Crystal record: TiMo2VTe8 (Pm)

The starting structure is that of MoTe2 (P2_1/m), with 1/4 of the Mo replaced by V and 1/4 of the Mo replaced by Ti in one ordered arrangement.

PBE+D3(BJ): plane-wave DFT (VASP), gave the structure

Computing times, on virtual CPUs of a shared server
Method | k-points | One run
PBE+D3(BJ) (VASP) | 5×10×3 | 4 min on 6 CPUs
One run is the wall time to compute the 12-atom cell from scratch, at fixed geometry with those k-points, plus any analysis of its bands, orbitals and charges, which differs between methods.

The density of states is a broadened average over interpolated bands, and can be 20% or more from the value at the Fermi level itself.

Property | PBE+D3(BJ)
Formation energy (eV/atom) | −0.341
Volume per atom (Å³) | 23.96
Density of states within 0.4 eV of E_F (states/eV per atom) | 0.51

It has no band gap in PBE+D3(BJ), and the states at the Fermi level are mainly Mo d, Te p and V d.

The crystal is monoclinic (Pm). Its primitive cell in extended XYZ format, in Å:
12
Lattice="6.4325 0 0.1779 0 3.4408 0 -0.2029 0 12.9824" pbc="T T T"
Ti 1.888 1.72 6.624
V 5.12 1.72 13.037
Mo 1.204 0 0.105
Mo 4.256 0 6.548
Te 2.678 1.72 11.69
Te 3.702 0 1.429
Te 5.783 0 11.138
Te 0.456 1.72 2.03
Te 2.55 0 8.639
Te 3.636 1.72 4.539
Te 5.785 1.72 8.067
Te 0.32 0 5.117